Sr2CaTa3O9 (P4/mmm)

Sr2CaTa3O9 was modelled from Sr2CaRu3O9 (P4/mmm; itself made from SrRuO3 by substitution) by replacing Ru by Ta.

The geometry is from PBEsol (VASP, 520 eV cutoff) under symmetry constraints. Values from the machine-learned potential SevenNet-l3i5 follow a separate relaxation.

Computing times, on virtual CPUs of a shared server
Method | k-points | One run
PBEsol (VASP) | 8×8×3 | 2.2 min on 4 CPUs
TPSS (VASP) | 8×8×3 | 3.3 min on 6 CPUs
SevenNet-l3i5 | n/a | 1.4 s on 1 CPU
One run is the wall time to compute the 15-atom cell from scratch, at fixed geometry with those k-points, plus any analysis of its bands, orbitals and charges, which differs between methods.

The density of states is a broadened average over interpolated bands, and can be 20% or more from the value at the Fermi level itself. The orbitals' densities at the program's own Fermi level add up to more than the PBEsol density of states. Two such values in three are over 10% too low, and some by half.

Property | PBEsol | SevenNet-l3i5
Formation energy (eV/atom) | −2.948 | −2.830
Volume per atom (Å³) | 12.90 | 13.31
Bulk modulus (GPa) | n/a | 191
Density of states within 0.4 eV of E_F (states/eV per atom) | 0.22 | n/a

It has no band gap in PBEsol, and the states at the Fermi level are mainly Ta d.

At 0 K, SevenNet-l3i5 finds it unstable, with imaginary vibration at the zone centre (down to 87i cm⁻¹).

The crystal is tetragonal (P4/mmm). Its primitive cell in fractional coordinates:
a, b, c = 4.005, 4.005, 12.065 Å; α, β, γ = 90°, 90°, 90°
O 0.5 0 0
O 0 0 0.1675
O 0 0.5 0
O 0.5 0 0.336
O 0 0 0.5
O 0 0.5 0.336
O 0.5 0 0.664
O 0 0 0.8325
O 0 0.5 0.664
Ca 0.5 0.5 0.5
Sr 0.5 0.5 0.1675
Sr 0.5 0.5 0.8325
Ta 0 0 0
Ta 0 0 0.335
Ta 0 0 0.665